Relaxed structures: NaScO2

In NaScO2, every Sc atom was replaced by Ga, Y or Lu. Each began in the structure of NaScO2, and the atoms and the lattice relaxed within its symmetry.

NaScO2 (R3m), relaxed in HSE06 (VASP):
{"group": "R3m", "cell": {"a": 3.143, "c": 16.825}, "sites": [["Na", "3a", 0, 0, 0], ["O", "3a", 0, 0, 0.5717], ["O", "3a", 0, 0, 0.7724], ["Sc", "3a", 0, 0, 0.1715]]}

NaScO2 (R3m), relaxed in PBEsol (VASP):
{"group": "R3m", "cell": {"a": 3.131, "c": 16.766}, "sites": [["Na", "3a", 0, 0, 0.9999], ["O", "3a", 0, 0, 0.228], ["O", "3a", 0, 0, 0.4281], ["Sc", "3a", 0, 0, 0.8285]]}

NaScO2 (R3m), relaxed in r2SCAN (VASP):
{"group": "R3m", "cell": {"a": 3.142, "c": 16.732}, "sites": [["Na", "3a", 0, 0, 0.9997], ["O", "3a", 0, 0, 0.2286], ["O", "3a", 0, 0, 0.4276], ["Sc", "3a", 0, 0, 0.8285]]}

NaScO2 (R3m), relaxed in vdW-DF2 (SIESTA):
{"group": "R3m", "cell": {"a": 3.207, "c": 17.115}, "sites": [["Na", "3a", 0, 0, 0], ["O", "3a", 0, 0, 0.2279], ["O", "3a", 0, 0, 0.428], ["Sc", "3a", 0, 0, 0.8285]]}

NaGaO2 (R3m), relaxed in HSE06 (VASP):
{"group": "R3m", "cell": {"a": 2.967, "c": 16.431}, "sites": [["Ga", "3a", 0, 0, 0.8287], ["Na", "3a", 0, 0, 0.9986], ["O", "3a", 0, 0, 0.2266], ["O", "3a", 0, 0, 0.4305]]}

NaGaO2 (R3m), relaxed in PBEsol (VASP):
{"group": "R3m", "cell": {"a": 2.972, "c": 16.431}, "sites": [["Ga", "3a", 0, 0, 0.8287], ["Na", "3a", 0, 0, 0.9985], ["O", "3a", 0, 0, 0.2272], ["O", "3a", 0, 0, 0.43]]}

NaGaO2 (R3m), relaxed in r2SCAN (VASP):
{"group": "R3m", "cell": {"a": 2.966, "c": 16.344}, "sites": [["Ga", "3a", 0, 0, 0.8286], ["Na", "3a", 0, 0, 0.9987], ["O", "3a", 0, 0, 0.2273], ["O", "3a", 0, 0, 0.4298]]}

NaGaO2 (R3m), relaxed in vdW-DF2 (SIESTA):
{"group": "R3m", "cell": {"a": 3.079, "c": 16.783}, "sites": [["Ga", "3a", 0, 0, 0.8286], ["Na", "3a", 0, 0, 0.999], ["O", "3a", 0, 0, 0.2278], ["O", "3a", 0, 0, 0.429]]}

NaYO2 (R3m), unstable to distortion according to a learned potential, relaxed in HSE06 (VASP):
{"group": "R3m", "cell": {"a": 3.371, "c": 17.378}, "sites": [["Na", "3a", 0, 0, 0.002], ["O", "3a", 0, 0, 0.2283], ["O", "3a", 0, 0, 0.4257], ["Y", "3a", 0, 0, 0.8284]]}

NaYO2 (R3m), unstable to distortion according to a learned potential, relaxed in PBEsol (VASP):
{"group": "R3m", "cell": {"a": 3.361, "c": 17.313}, "sites": [["Na", "3a", 0, 0, 0.9982], ["O", "3a", 0, 0, 0.5745], ["O", "3a", 0, 0, 0.7712], ["Y", "3a", 0, 0, 0.1717]]}

NaYO2 (R3m), unstable to distortion according to a learned potential, relaxed in r2SCAN (VASP):
{"group": "R3m", "cell": {"a": 3.375, "c": 17.292}, "sites": [["Na", "3a", 0, 0, 0.0016], ["O", "3a", 0, 0, 0.2294], ["O", "3a", 0, 0, 0.425], ["Y", "3a", 0, 0, 0.8284]]}

NaYO2 (R3m), unstable to distortion according to a learned potential, relaxed in vdW-DF2 (SIESTA):
{"group": "R3m", "cell": {"a": 3.449, "c": 17.725}, "sites": [["Na", "3a", 0, 0, 0.0019], ["O", "3a", 0, 0, 0.229], ["O", "3a", 0, 0, 0.4251], ["Y", "3a", 0, 0, 0.8284]]}

NaLuO2 (R3m), unstable to distortion according to a learned potential, relaxed in HSE06 (VASP):
{"group": "R3m", "cell": {"a": 3.313, "c": 17.278}, "sites": [["Lu", "3a", 0, 0, 0.8284], ["Na", "3a", 0, 0, 0.0014], ["O", "3a", 0, 0, 0.2288], ["O", "3a", 0, 0, 0.4259]]}

NaLuO2 (R3m), unstable to distortion according to a learned potential, relaxed in PBEsol (VASP):
{"group": "R3m", "cell": {"a": 3.288, "c": 17.203}, "sites": [["Lu", "3a", 0, 0, 0.1716], ["Na", "3a", 0, 0, 0.9988], ["O", "3a", 0, 0, 0.5742], ["O", "3a", 0, 0, 0.7709]]}

NaLuO2 (R3m), unstable to distortion according to a learned potential, relaxed in r2SCAN (VASP):
{"group": "R3m", "cell": {"a": 3.3, "c": 17.167}, "sites": [["Lu", "3a", 0, 0, 0.1716], ["Na", "3a", 0, 0, 0.9989], ["O", "3a", 0, 0, 0.5747], ["O", "3a", 0, 0, 0.7704]]}

NaLuO2 (R3m), unstable to distortion according to a learned potential, relaxed in vdW-DF2 (SIESTA):
{"group": "R3m", "cell": {"a": 3.383, "c": 17.605}, "sites": [["Lu", "3a", 0, 0, 0.1716], ["Na", "3a", 0, 0, 0.9987], ["O", "3a", 0, 0, 0.5745], ["O", "3a", 0, 0, 0.7708]]}

NaLuO2 (R3m), held on the lattice of NaScO2, relaxed in HSE06 (VASP):
{"group": "R3m", "cell": {"a": 3.143, "c": 16.825}, "sites": [["Lu", "3a", 0, 0, 0.8286], ["Na", "3a", 0, 0, 0.9991], ["O", "3a", 0, 0, 0.2342], ["O", "3a", 0, 0, 0.4226]]}

NaLuO2 (R3m), held on the lattice of NaScO2, relaxed in PBEsol (VASP):
{"group": "R3m", "cell": {"a": 3.131, "c": 16.765}, "sites": [["Lu", "3a", 0, 0, 0.8285], ["Na", "3a", 0, 0, 0.9991], ["O", "3a", 0, 0, 0.2343], ["O", "3a", 0, 0, 0.4225]]}

NaLuO2 (R3m), held on the lattice of NaScO2, relaxed in r2SCAN (VASP):
{"group": "R3m", "cell": {"a": 3.143, "c": 16.732}, "sites": [["Lu", "3a", 0, 0, 0.1714], ["Na", "3a", 0, 0, 0.0011], ["O", "3a", 0, 0, 0.5778], ["O", "3a", 0, 0, 0.7652]]}

NaLuO2 (R3m), held on the lattice of NaScO2, relaxed in vdW-DF2 (SIESTA):
{"group": "R3m", "cell": {"a": 3.207, "c": 17.116}, "sites": [["Lu", "3a", 0, 0, 0.1715], ["Na", "3a", 0, 0, 0.0006], ["O", "3a", 0, 0, 0.5778], ["O", "3a", 0, 0, 0.7657]]}
